Computed properties of In4P2AsBi (R3m)

This crystal was derived from In4P2AsSb (R3m; itself made from InAs by substitution) by replacing Sb by Bi.

Structure relaxed by PBE in the program VASP. Relaxed separately: the machine-learned potential SevenNet-l3i5 and r2SCAN (VASP).

Computing times, on virtual CPUs of a shared server
Method | k-points | One run
PBE (VASP) | 7×7×7 | 3.1 min on 2 CPUs
r2SCAN (VASP) | 7×7×7 | 2.1 min on 12 CPUs
SevenNet-l3i5 | n/a | under 1 s on 1 CPU
One run is the wall time to compute the 8-atom cell from scratch, at fixed geometry with those k-points, plus any analysis of its bands, orbitals and charges, which differs between methods.

The formation energy's elemental references include orthorhombic P.

Trigonal, R3m (No. 160, hexagonal axes), with a = 4.392 Å, c = 43.571 Å
P 3a (0, 0, 0.7515), 3a (0, 0, 0.4954)
As 3a (0, 0, 0.0049)
In 3a (0, 0, 0.6921), 3a (0, 0, 0.4356), 3a (0, 0, 0.1793), 3a (0, 0, 0.9440)
Bi 3a (0, 0, 0.2473)

Method | Formation energy (eV/atom) | Volume per atom (Å³) | Bulk modulus (GPa)
PBE | −0.116 | 30.33 | n/a
SevenNet-l3i5 | −0.109 | 30.45 | 43
r2SCAN | n/a | 29.31 | n/a

It has no band gap in PBE.

At 0 K, SevenNet-l3i5 finds a vibration that is very soft or unstable.